Relaxed structures: Au5In2Sb2

In Au5In2Sb2, every Sb atom was replaced by Sn or Bi. Each began in the structure of Au5In2Sb2, and the atoms and the lattice relaxed within its symmetry.

Au5In2Sb2 (P-3m1), relaxed in PBEsol (VASP):
{"group": "P-3m1", "cell": {"a": 4.102, "c": 13.532}, "sites": [["Au", "1a", 0, 0, 0], ["Au", "2d", "1/3", "2/3", 0.2291], ["Au", "2d", "1/3", "2/3", 0.5507], ["In", "2c", 0, 0, 0.3434], ["Sb", "2d", "1/3", "2/3", 0.8843]]}

Au5In2Sb2 (P-3m1), relaxed in MS-B86bl (VASP):
{"group": "P-3m1", "cell": {"a": 4.113, "c": 13.628}, "sites": [["Au", "1a", 0, 0, 0], ["Au", "2d", "1/3", "2/3", 0.2276], ["Au", "2d", "1/3", "2/3", 0.5501], ["In", "2c", 0, 0, 0.3434], ["Sb", "2d", "1/3", "2/3", 0.8848]]}

Au5In2Sb2 (P-3m1), relaxed in r2SCAN (GPAW):
{"group": "P-3m1", "cell": {"a": 4.073, "c": 14.192}, "sites": [["Au", "1a", 0, 0, 0], ["Au", "2d", "1/3", "2/3", 0.2274], ["Au", "2d", "1/3", "2/3", 0.5533], ["In", "2c", 0, 0, 0.3407], ["Sb", "2d", "1/3", "2/3", 0.8867]]}

Au5In2Bi2 (P-3m1), unstable to distortion according to a learned potential, relaxed in MS-B86bl (VASP):
{"group": "P-3m1", "cell": {"a": 4.255, "c": 13.162}, "sites": [["Au", "1a", 0, 0, 0], ["Au", "2d", "1/3", "2/3", 0.2464], ["Au", "2d", "1/3", "2/3", 0.547], ["Bi", "2d", "1/3", "2/3", 0.8748], ["In", "2c", 0, 0, 0.3531]]}

Au5In2Bi2 (P-3m1), unstable to distortion according to a learned potential, relaxed in r2SCAN (GPAW) (doubtful: it relaxed to a cell whose proportions differ from the given one's by over 8%):
{"group": "P-3m1", "cell": {"a": 4.181, "c": 14.005}, "sites": [["Au", "1a", 0, 0, 0], ["Au", "2d", "1/3", "2/3", 0.2421], ["Au", "2d", "1/3", "2/3", 0.5506], ["Bi", "2d", "1/3", "2/3", 0.8805], ["In", "2c", 0, 0, 0.349]]}

Au5In2Bi2 (P-3m1), held on the lattice of Au5In2Sb2, relaxed in PBEsol (VASP):
{"group": "P-3m1", "cell": {"a": 4.098, "c": 13.563}, "sites": [["Au", "1a", 0, 0, 0], ["Au", "2d", "1/3", "2/3", 0.2443], ["Au", "2d", "1/3", "2/3", 0.549], ["Bi", "2d", "1/3", "2/3", 0.8784], ["In", "2c", 0, 0, 0.3507]]}

Au5In2Bi2 (P-3m1), held on the lattice of Au5In2Sb2, relaxed in r2SCAN (GPAW):
{"group": "P-3m1", "cell": {"a": 4.073, "c": 14.192}, "sites": [["Au", "1a", 0, 0, 0], ["Au", "2d", "1/3", "2/3", 0.2413], ["Au", "2d", "1/3", "2/3", 0.5511], ["Bi", "2d", "1/3", "2/3", 0.8815], ["In", "2c", 0, 0, 0.3474]]}
